Crystal record: Mo3Ag4Cu (P2/m)

This crystal was derived from Co3Ag4Cu (P2/m; itself made from Ag by substitution) by replacing Co by Mo.

r2SCAN: meta-GGA DFT (VASP), gave the structure
PBEsol: plane-wave DFT (VASP), relaxed for itself
SevenNet-0: machine-learned potential, relaxed for itself

Computing times, on virtual CPUs of a shared Intel Xeon server
Method | k-points | One run
r2SCAN (VASP) | 8×14×4 | not given
PBEsol (VASP) | 8×14×4 | not given
MS1 (VASP) | 8×14×4 | not given
rSCAN (VASP) | 8×14×4 | not given
SevenNet-0 | n/a | under 1 s on 1 CPU
PBEsol+DMFT (w2dynamics) | 14×6×4 | 13 min on 16 CPUs
One run is the wall time to compute the 8-atom cell from scratch, at fixed geometry with those k-points, plus any analysis of its bands, orbitals and charges, which differs between methods. DMFT's k-points and times are for primitive cells, which can have fewer atoms, and one run covers its bands and all the iterations of its loop.

A machine-learned potential finds that this structure, once disturbed, distorts and gains at least 24 meV per atom. Optical values are for the mean permittivity over polarisations, from direct transitions, broadened by 0.1 eV or more, and lack excitons, local fields and phonons. They have a k-mesh of their own (12×20×6), which can leave them a few per cent off. Free electrons have Gaussian fillings of 0.2 eV here, and an assumed damping of 0.1 eV. In tests on known metals, the reflectance of orange or red light was typically 5 points off, but up to 30 in coloured ones such as copper and gold. In tests on known crystals, the index and extinction at 193 nm were typically 0.1 off, and at times 0.6. The density of states is a broadened average over interpolated bands, and can be 20% or more from the value at the Fermi level itself.

The crystal is monoclinic (P2/m). Its primitive cell in JSON:
{"lattice_angstrom": [[5.2556, 0.0, -0.0215], [0.0, 2.6446, 0.0], [-0.6507, 0.0, 9.1905]], "species": ["Mo", "Mo", "Mo", "Cu", "Ag", "Ag", "Ag", "Ag"], "fractional": [[0.2276, 0.5, 0.2588], [0.7724, 0.5, 0.7412], [0.5, 0.5, 0.5], [0.5, 0.5, 0.0], [0.0, 0.0, 0.0], [0.0, 0.0, 0.5], [0.7117, 0.0, 0.2393], [0.2883, 0.0, 0.7607]]}

Property | r2SCAN | PBEsol | SevenNet-0
Formation energy (eV/atom) | 0.533 | 0.470 | 0.396
Volume per atom (Å³) | 15.96 | 15.50 | 16.11
Reflectance at 589 nm (%) | 60.5 | 62.7 | n/a
Refractive index at 589 nm | 3.33 | 3.27 | n/a
Extinction coefficient at 193 nm | 1.98 | 2.00 | n/a
Density of states at E_F (states/eV per atom) | 0.75 | 0.79 | n/a

It has no band gap in r2SCAN, and the states at the Fermi level are mainly Mo d. Dynamical mean-field theory (PBEsol+DMFT in w2dynamics; U = 3.2 eV and J = 0.53 eV on Mo d) describes the paramagnet at 600 K. Such results depend on U and J. The paramagnet is a Fermi liquid. It has a mass enhancement of 1.2 and no large unscreened d moment.

At 0 K, SevenNet-0 finds it unstable against strain. In r2SCAN it is unstable against its elements.